Computed properties of Ti3CdC (Pm-3m)

This crystal was modelled from Ti3AlC (Pm-3m) by replacing Al by Cd.

How was it computed?
The DFT code relaxed the cell in PBEsol, with the DFT code's soft PAW datasets, plane waves to 420 eV, Gaussian smearing of 0.1 eV. A copy was also relaxed with the machine-learned potential PET-OMat-S.

Computing times, on virtual CPUs of a shared Intel Xeon (Granite Rapids) server
Method | k-points | One run
PBEsol | 9×9×9 | 13 s on 1 CPU
r2SCAN | 9×9×9 | 11 s on 1 CPU
PET-OMat-S | n/a | under 1 s on 1 CPU
One run is the wall time to compute the 5-atom cell from scratch, at fixed geometry with those k-points, plus any analysis of its bands, orbitals and charges, which differs between methods.

The formation energy's elemental references include diamond-cubic C. The plasma energy is the unscreened one, from the bands' slopes on the Fermi surface, which was sampled on a fine grid of its own, and not on the k-mesh. It is not the plasmon's energy, which is shifted by transitions between bands. Among metals that have been measured, Drude fits to optical data mostly come within 10% of such values for simple and noble metals. They are up to about 40% lower for transition metals and their compounds, and lower still for strongly correlated ones. The resistivity is only the part that phonons cause in a perfect, ordered crystal, by the Boltzmann equation with harmonic phonons and no thermal expansion. In tests, half of 39 compounds measured 1.2 to 2 times PBEsol's, in part from their defects. A third measured more, carbides often several times as much, and a few somewhat less.

What does the calculation predict?
Property | PBEsol | PET-OMat-S
Formation energy (eV/atom) | −0.517 | −0.480
Volume per atom (Å³) | 14.71 | 15.28
Resistivity from phonons at 300 K (mean over directions), in μΩ cm | 32.5 | n/a
Drude plasma energy (mean over directions), in eV | 3.25 | n/a

It has no band gap in PBEsol, and the states at the Fermi level are mainly Ti d.

What is known of its stability?
At 0 K, PBEsol finds no imaginary vibration in a supercell of 135 atoms.

Where are the atoms?
{"space_group": "Pm-3m (No. 221)", "abc_angstrom": [4.19, 4.19, 4.19], "angles": [90, 90, 90], "sites": [["C", "1b", 0.5, 0.5, 0.5], ["Cd", "1a", 0, 0, 0], ["Ti", "3c", 0, 0.5, 0.5]]}